Relaxed structures: TiCuB

Biaxial strain was applied to TiCuB in the (001) plane. Positive strain is tensile. Indices refer to the conventional cell of the ordered crystal (Cmcm). The atoms and the rest of the lattice relaxed, so that the only stress is the imposed one.

TiCuB (Cmcm), relaxed in N12 (VASP):
{"group": "Cmcm", "cell": {"a": 3.231, "b": 13.25, "c": 3.008}, "sites": [["B", "4c", 0, 0.4662, 0.75], ["Cu", "4c", 0, 0.2951, 0.75], ["Ti", "4c", 0, 0.0917, 0.75]]}

TiCuB (Cmcm), relaxed in LDA (GPAW):
{"group": "Cmcm", "cell": {"a": 3.199, "b": 13.033, "c": 2.976}, "sites": [["B", "4c", 0, 0.466, 0.25], ["Cu", "4c", 0, 0.2951, 0.25], ["Ti", "4c", 0, 0.0929, 0.25]]}

TiCuB (Cmcm), relaxed in r2SCAN+D3(BJ) (our DFT code):
{"group": "Cmcm", "cell": {"a": 3.23, "b": 13.154, "c": 2.99}, "sites": [["B", "4c", 0, 0.4659, 0.75], ["Cu", "4c", 0, 0.295, 0.75], ["Ti", "4c", 0, 0.0925, 0.75]]}

TiCuB (Cmcm), -0.75% biaxial strain in the (001) plane, relaxed in r2SCAN (our DFT code):
{"group": "Cmcm", "cell": {"a": 3.228, "b": 13.141, "c": 3.02}, "sites": [["B", "4c", 0, 0.4659, 0.75], ["Cu", "4c", 0, 0.295, 0.75], ["Ti", "4c", 0, 0.0926, 0.75]]}

TiCuB (Cmcm), -0.75% biaxial strain in the (001) plane, relaxed in PBEsol (our DFT code):
{"group": "Cmcm", "cell": {"a": 3.201, "b": 13.071, "c": 3.013}, "sites": [["B", "4c", 0, 0.4657, 0.25], ["Cu", "4c", 0, 0.2953, 0.25], ["Ti", "4c", 0, 0.0927, 0.25]]}

TiCuB (Cmcm), -0.75% biaxial strain in the (001) plane, relaxed in N12 (VASP):
{"group": "Cmcm", "cell": {"a": 3.207, "b": 13.151, "c": 3.02}, "sites": [["B", "4c", 0, 0.466, 0.75], ["Cu", "4c", 0, 0.2949, 0.75], ["Ti", "4c", 0, 0.0921, 0.75]]}

TiCuB (Cmcm), -0.75% biaxial strain in the (001) plane, relaxed in r2SCAN+D3(BJ) (our DFT code):
{"group": "Cmcm", "cell": {"a": 3.206, "b": 13.056, "c": 3.003}, "sites": [["B", "4c", 0, 0.4657, 0.75], ["Cu", "4c", 0, 0.2949, 0.75], ["Ti", "4c", 0, 0.0929, 0.75]]}

TiCuB (Cmcm), -0.75% biaxial strain in the (001) plane, relaxed in HSE06 (our DFT code):
{"group": "Cmcm", "cell": {"a": 3.232, "b": 13.195, "c": 3.013}, "sites": [["B", "4c", 0, 0.4661, 0.25], ["Cu", "4c", 0, 0.2953, 0.25], ["Ti", "4c", 0, 0.0914, 0.25]]}

TiCuB (Cmcm), -0.75% biaxial strain in the (001) plane, relaxed in LDA (CP2K):
{"group": "Cmcm", "cell": {"a": 3.172, "b": 12.954, "c": 2.991}, "sites": [["B", "4c", 0, 0.4661, 0.25], ["Cu", "4c", 0, 0.2952, 0.25], ["Ti", "4c", 0, 0.0932, 0.25]]}

TiCuB (Cmcm), -1.5% biaxial strain in the (001) plane, relaxed in r2SCAN (our DFT code):
{"group": "Cmcm", "cell": {"a": 3.203, "b": 13.042, "c": 3.034}, "sites": [["B", "4c", 0, 0.4657, 0.25], ["Cu", "4c", 0, 0.2949, 0.25], ["Ti", "4c", 0, 0.093, 0.25]]}

TiCuB (Cmcm), -1.5% biaxial strain in the (001) plane, relaxed in PBEsol (our DFT code):
{"group": "Cmcm", "cell": {"a": 3.176, "b": 12.972, "c": 3.028}, "sites": [["B", "4c", 0, 0.4655, 0.75], ["Cu", "4c", 0, 0.2951, 0.75], ["Ti", "4c", 0, 0.0931, 0.75]]}

TiCuB (Cmcm), -1.5% biaxial strain in the (001) plane, relaxed in N12 (VASP):
{"group": "Cmcm", "cell": {"a": 3.183, "b": 13.052, "c": 3.034}, "sites": [["B", "4c", 0, 0.4659, 0.75], ["Cu", "4c", 0, 0.2947, 0.75], ["Ti", "4c", 0, 0.0926, 0.75]]}

TiCuB (Cmcm), -1.5% biaxial strain in the (001) plane, relaxed in r2SCAN+D3(BJ) (our DFT code):
{"group": "Cmcm", "cell": {"a": 3.182, "b": 12.958, "c": 3.017}, "sites": [["B", "4c", 0, 0.4656, 0.75], ["Cu", "4c", 0, 0.2948, 0.75], ["Ti", "4c", 0, 0.0933, 0.75]]}

TiCuB (Cmcm), -1.5% biaxial strain in the (001) plane, relaxed in HSE06 (our DFT code):
{"group": "Cmcm", "cell": {"a": 3.208, "b": 13.095, "c": 3.026}, "sites": [["B", "4c", 0, 0.466, 0.75], ["Cu", "4c", 0, 0.2952, 0.75], ["Ti", "4c", 0, 0.0919, 0.75]]}

TiCuB (Cmcm), -1.5% biaxial strain in the (001) plane, relaxed in LDA (CP2K):
{"group": "Cmcm", "cell": {"a": 3.148, "b": 12.856, "c": 3.005}, "sites": [["B", "4c", 0, 0.466, 0.75], ["Cu", "4c", 0, 0.2951, 0.75], ["Ti", "4c", 0, 0.0936, 0.75]]}

TiCuB (Cmcm), -2.25% biaxial strain in the (001) plane, relaxed in r2SCAN (our DFT code):
{"group": "Cmcm", "cell": {"a": 3.179, "b": 12.942, "c": 3.048}, "sites": [["B", "4c", 0, 0.4656, 0.75], ["Cu", "4c", 0, 0.2948, 0.75], ["Ti", "4c", 0, 0.0934, 0.75]]}

TiCuB (Cmcm), -2.25% biaxial strain in the (001) plane, relaxed in PBEsol (our DFT code):
{"group": "Cmcm", "cell": {"a": 3.152, "b": 12.873, "c": 3.043}, "sites": [["B", "4c", 0, 0.4654, 0.25], ["Cu", "4c", 0, 0.295, 0.25], ["Ti", "4c", 0, 0.0935, 0.25]]}

TiCuB (Cmcm), -2.25% biaxial strain in the (001) plane, relaxed in N12 (VASP):
{"group": "Cmcm", "cell": {"a": 3.159, "b": 12.952, "c": 3.047}, "sites": [["B", "4c", 0, 0.4658, 0.75], ["Cu", "4c", 0, 0.2945, 0.75], ["Ti", "4c", 0, 0.093, 0.75]]}

TiCuB (Cmcm), -2.25% biaxial strain in the (001) plane, relaxed in LDA (GPAW):
{"group": "Cmcm", "cell": {"a": 3.127, "b": 12.74, "c": 3.02}, "sites": [["B", "4c", 0, 0.4656, 0.75], ["Cu", "4c", 0, 0.2948, 0.75], ["Ti", "4c", 0, 0.0941, 0.75]]}

TiCuB (Cmcm), -2.25% biaxial strain in the (001) plane, relaxed in r2SCAN+D3(BJ) (our DFT code):
{"group": "Cmcm", "cell": {"a": 3.157, "b": 12.859, "c": 3.032}, "sites": [["B", "4c", 0, 0.4654, 0.75], ["Cu", "4c", 0, 0.2947, 0.75], ["Ti", "4c", 0, 0.0937, 0.75]]}

TiCuB (Cmcm), -2.25% biaxial strain in the (001) plane, relaxed in HSE06 (our DFT code):
{"group": "Cmcm", "cell": {"a": 3.183, "b": 12.996, "c": 3.04}, "sites": [["B", "4c", 0, 0.4658, 0.75], ["Cu", "4c", 0, 0.2951, 0.75], ["Ti", "4c", 0, 0.0924, 0.75]]}

TiCuB (Cmcm), -2.25% biaxial strain in the (001) plane, other dimensions held, relaxed in r2SCAN (our DFT code):
{"group": "Cmcm", "cell": {"a": 3.179, "b": 12.942, "c": 3.007}, "sites": [["B", "4c", 0, 0.4655, 0.75], ["Cu", "4c", 0, 0.2948, 0.75], ["Ti", "4c", 0, 0.0934, 0.75]]}

TiCuB (Cmcm), -2.25% biaxial strain in the (001) plane, other dimensions held, relaxed in PBEsol (our DFT code):
{"group": "Cmcm", "cell": {"a": 3.152, "b": 12.873, "c": 3.0}, "sites": [["B", "4c", 0, 0.4654, 0.25], ["Cu", "4c", 0, 0.295, 0.25], ["Ti", "4c", 0, 0.0934, 0.25]]}

TiCuB (Cmcm), -2.25% biaxial strain in the (001) plane, other dimensions held, relaxed in N12 (VASP):
{"group": "Cmcm", "cell": {"a": 3.159, "b": 12.952, "c": 3.008}, "sites": [["B", "4c", 0, 0.4658, 0.75], ["Cu", "4c", 0, 0.2945, 0.75], ["Ti", "4c", 0, 0.093, 0.75]]}

TiCuB (Cmcm), -2.25% biaxial strain in the (001) plane, other dimensions held, relaxed in r2SCAN+D3(BJ) (our DFT code):
{"group": "Cmcm", "cell": {"a": 3.157, "b": 12.859, "c": 2.99}, "sites": [["B", "4c", 0, 0.4654, 0.75], ["Cu", "4c", 0, 0.2947, 0.75], ["Ti", "4c", 0, 0.0936, 0.75]]}

TiCuB (Cmcm), -2.25% biaxial strain in the (001) plane, other dimensions held, relaxed in HSE06 (our DFT code):
{"group": "Cmcm", "cell": {"a": 3.183, "b": 12.996, "c": 3.001}, "sites": [["B", "4c", 0, 0.4658, 0.75], ["Cu", "4c", 0, 0.295, 0.75], ["Ti", "4c", 0, 0.0924, 0.75]]}

TiCuB (Cmcm), -2.25% biaxial strain in the (001) plane, other dimensions held, relaxed in LDA (CP2K):
{"group": "Cmcm", "cell": {"a": 3.124, "b": 12.758, "c": 2.977}, "sites": [["B", "4c", 0, 0.4658, 0.75], ["Cu", "4c", 0, 0.295, 0.75], ["Ti", "4c", 0, 0.0939, 0.75]]}
